Relaxed structures: Ge3Si

The amount of As in Ge3Si was varied, by putting it in place of one Ge atom (site 4 of 6) in cells of 32 and 8 atoms. In each cell the atoms and the lattice relaxed.

Ge3Si (P3m1), relaxed in PW91 (ABINIT):
{"group": "P3m1", "cell": {"a": 4.0, "c": 13.177}, "sites": [["Ge", "1a", 0, 0, 0.0266], ["Ge", "1a", 0, 0, 0.2164], ["Ge", "1a", 0, 0, 0.5362], ["Ge", "1c", "2/3", "1/3", 0.2814], ["Ge", "1c", "2/3", "1/3", 0.4706], ["Ge", "1c", "2/3", "1/3", 0.7814], ["Si", "1a", 0, 0, 0.7209], ["Si", "1c", "2/3", "1/3", 0.9666]]}

Ge3Si (P3m1), relaxed in MS2 (GPAW):
{"group": "P3m1", "cell": {"a": 3.953, "c": 13.041}, "sites": [["Ge", "1a", 0, 0, 0.0275], ["Ge", "1a", 0, 0, 0.2167], ["Ge", "1a", 0, 0, 0.5353], ["Ge", "1c", "2/3", "1/3", 0.2815], ["Ge", "1c", "2/3", "1/3", 0.4701], ["Ge", "1c", "2/3", "1/3", 0.7814], ["Si", "1a", 0, 0, 0.7204], ["Si", "1c", "2/3", "1/3", 0.967]]}

As substituting for Ge (site 4 of 6) in Ge3Si (P3m1), 4.17% As, relaxed in PBEsol (Quantum ESPRESSO):
{"group": "P3m1", "cell": {"a": 7.927, "c": 12.989}, "sites": [["As", "1a", 0, 0, 0.4729], ["Ge", "1a", 0, 0, 0.2792], ["Ge", "1a", 0, 0, 0.7803], ["Ge", "1c", "2/3", "1/3", 0.0249], ["Ge", "1c", "2/3", "1/3", 0.2146], ["Ge", "1c", "2/3", "1/3", 0.5382], ["Ge", "3d", 0.0001, 0.5, 0.7815], ["Ge", "3d", 0.1663, 0.3325, 0.0261], ["Ge", "3d", 0.1673, 0.3346, 0.2168], ["Ge", "3d", 0.1715, 0.3429, 0.5373], ["Ge", "3d", 0.5007, 0.0014, 0.28], ["Ge", "3d", 0.5019, 0.0037, 0.4691], ["Si", "1a", 0, 0, 0.9662], ["Si", "1c", "2/3", "1/3", 0.7232], ["Si", "3d", 0.0003, 0.5002, 0.9672], ["Si", "3d", 0.167, 0.334, 0.7222]]}

As substituting for Ge (site 4 of 6) in Ge3Si (P3m1), 4.17% As, relaxed in MS2 (GPAW):
{"group": "P3m1", "cell": {"a": 7.929, "c": 13.015}, "sites": [["As", "1a", 0, 0, 0.473], ["Ge", "1a", 0, 0, 0.2805], ["Ge", "1a", 0, 0, 0.7799], ["Ge", "1c", "2/3", "1/3", 0.0257], ["Ge", "1c", "2/3", "1/3", 0.2151], ["Ge", "1c", "2/3", "1/3", 0.5375], ["Ge", "3d", 0.0001, 0.5001, 0.7812], ["Ge", "3d", 0.1662, 0.3325, 0.0269], ["Ge", "3d", 0.1672, 0.3343, 0.2173], ["Ge", "3d", 0.1713, 0.3425, 0.5366], ["Ge", "3d", 0.5007, 0.0013, 0.2806], ["Ge", "3d", 0.5017, 0.0035, 0.4691], ["Si", "1a", 0, 0, 0.966], ["Si", "1c", "2/3", "1/3", 0.7224], ["Si", "3d", 0.0003, 0.5001, 0.9671], ["Si", "3d", 0.167, 0.334, 0.7212]]}

As substituting for Ge (site 4 of 6) in Ge3Si (P3m1), 16.7% As, relaxed in PBEsol (Quantum ESPRESSO):
8
Lattice="3.4843 2.0117 0 -3.4843 2.0117 0 0 0 12.7513" pbc="T T T"
Ge 0 0 0.322
Ge 0 0 2.801
Ge 1.161 2.012 3.541
As 1.161 2.012 6.006
Ge 0 0 6.821
Si 0 0 9.228
Ge 1.161 2.012 9.934
Si 1.161 2.012 12.352

As substituting for Ge (site 4 of 6) in Ge3Si (P3m1), 16.7% As, relaxed in PW91 (ABINIT):
8
Lattice="3.527 2.0363 0 -3.527 2.0363 0 0 0 12.9706" pbc="T T T"
Ge 0 0 0.325
Ge 0 0 2.843
Ge 1.176 2.036 3.608
As 1.176 2.036 6.112
Ge 0 0 6.946
Si 0 0 9.385
Ge 1.176 2.036 10.109
Si 1.176 2.036 12.554

As substituting for Ge (site 4 of 6) in Ge3Si (P3m1), 16.7% As, relaxed in MS2 (GPAW):
8
Lattice="3.4849 2.012 0 -3.4849 2.012 0 0 0 12.7512" pbc="T T T"
Ge 0 0 0.337
Ge 0 0 2.813
Ge 1.162 2.012 3.549
As 1.162 2.012 6.006
Ge 0 0 6.799
Si 0 0 9.208
Ge 1.162 2.012 9.935
Si 1.162 2.012 12.357
